Computed properties of InSnPS6 (R3)

This crystal was derived from BiSnPS6 (R3; itself made from SnP2S6 by substitution) by replacing Bi by In.

We optimised the atoms and lattice with plane-wave r2SCAN in VASP, keeping the symmetry. For comparison we relaxed it with PBEsol (VASP) and the machine-learned potential MACE-MPA-0.

Computing times, on virtual CPUs of a shared Intel Xeon server
Method | k-points | One run
r2SCAN (VASP) | 6×6×6 | not given
r2SCAN (GPAW) | 6×6×6 | 3.4 min on 8 CPUs
PBEsol (VASP) | 6×6×6 | not given
LAK (VASP) | 6×6×6 | not given
MACE-MPA-0 | n/a | under 1 s on 1 CPU
One run is the wall time to compute the 9-atom cell from scratch, at fixed geometry with those k-points, plus any analysis of its bands, orbitals and charges, which differs between methods.

The formation energy's elemental references include orthorhombic P and the S8 molecule.

{"space_group": "R3 (No. 146, hexagonal axes)", "abc_angstrom": [6.172, 6.172, 17.086], "angles": [90, 90, 120], "sites": [["P", "3a", 0, 0, 0.6446], ["S", "9b", 0.3645, 0.0535, 0.0552], ["S", "9b", 0.2868, 0.352, 0.2293], ["Sn", "3a", 0, 0, 0.3251], ["In", "3a", 0, 0, 0.8429]]}

Property | Method and value
Band gap (eV) | r2SCAN gives 1.00, PBEsol gives 0.69
Formation energy (eV/atom) | r2SCAN gives −0.298, PBEsol gives −0.267, MACE-MPA-0 gives −0.164
Volume per atom (Å³) | r2SCAN gives 20.87, PBEsol gives 20.25, MACE-MPA-0 gives 21.27
Bulk modulus (GPa) | MACE-MPA-0 gives 49
Harmonic-mean electron mass (m_e) | r2SCAN gives 0.198, PBEsol gives 0.180
Harmonic-mean hole mass (m_e) | r2SCAN gives 0.69, PBEsol gives 0.63

In r2SCAN the gap is indirect; the valence edge is mainly S p; the conduction edge is mainly S p and P s. LAK in the program VASP disagrees on the band gap, giving 1.34 eV.

At 0 K, MACE-MPA-0 finds no imaginary vibration in a supercell of 72 atoms.